Relaxed structures: ScAuGe

Hydrostatic pressure was applied to ScAuGe. The atoms and the lattice relaxed at each pressure.

ScAuGe (P63mc), relaxed in WC (Quantum ESPRESSO):
{"group": "P6_3mc", "cell": {"a": 4.314, "c": 6.805}, "sites": [["Au", "2b", "1/3", "2/3", 0.6991], ["Ge", "2b", "1/3", "2/3", 0.2982], ["Sc", "2a", 0, 0, 0.0019]]}

ScAuGe (P63mc), at 2.5 GPa, relaxed in PBEsol (our DFT code):
{"group": "P6_3mc", "cell": {"a": 4.288, "c": 6.713}, "sites": [["Au", "2b", "1/3", "2/3", 0.7006], ["Ge", "2b", "1/3", "2/3", 0.2969], ["Sc", "2a", 0, 0, 0.0017]]}

ScAuGe (P63mc), at 2.5 GPa, relaxed in WC (Quantum ESPRESSO):
{"group": "P6_3mc", "cell": {"a": 4.292, "c": 6.731}, "sites": [["Au", "2b", "1/3", "2/3", 0.7003], ["Ge", "2b", "1/3", "2/3", 0.2974], ["Sc", "2a", 0, 0, 0.0015]]}

ScAuGe (P63mc), at 2.5 GPa, relaxed in r2SCAN (our DFT code):
{"group": "P6_3mc", "cell": {"a": 4.3, "c": 6.838}, "sites": [["Au", "2b", "1/3", "2/3", 0.6981], ["Ge", "2b", "1/3", "2/3", 0.2992], ["Sc", "2a", 0, 0, 0.0019]]}

ScAuGe (P63mc), at 2.5 GPa, relaxed in PBE (CP2K):
{"group": "P6_3mc", "cell": {"a": 4.336, "c": 6.832}, "sites": [["Au", "2b", "1/3", "2/3", 0.6984], ["Ge", "2b", "1/3", "2/3", 0.2985], ["Sc", "2a", 0, 0, 0.0023]]}

ScAuGe (P63mc), at 5 GPa, relaxed in PBEsol (our DFT code):
{"group": "P6_3mc", "cell": {"a": 4.267, "c": 6.646}, "sites": [["Au", "2b", "1/3", "2/3", 0.7017], ["Ge", "2b", "1/3", "2/3", 0.2961], ["Sc", "2a", 0, 0, 0.0014]]}

ScAuGe (P63mc), at 5 GPa, relaxed in WC (Quantum ESPRESSO):
{"group": "P6_3mc", "cell": {"a": 4.271, "c": 6.663}, "sites": [["Au", "2b", "1/3", "2/3", 0.7013], ["Ge", "2b", "1/3", "2/3", 0.2967], ["Sc", "2a", 0, 0, 0.0012]]}

ScAuGe (P63mc), at 10 GPa, relaxed in PBEsol (our DFT code):
{"group": "P6_3mc", "cell": {"a": 4.232, "c": 6.527}, "sites": [["Au", "2b", "1/3", "2/3", 0.7036], ["Ge", "2b", "1/3", "2/3", 0.2947], ["Sc", "2a", 0, 0, 0.0009]]}

ScAuGe (P63mc), at 10 GPa, relaxed in WC (Quantum ESPRESSO):
{"group": "P6_3mc", "cell": {"a": 4.236, "c": 6.543}, "sites": [["Au", "2b", "1/3", "2/3", 0.7032], ["Ge", "2b", "1/3", "2/3", 0.2953], ["Sc", "2a", 0, 0, 0.0007]]}
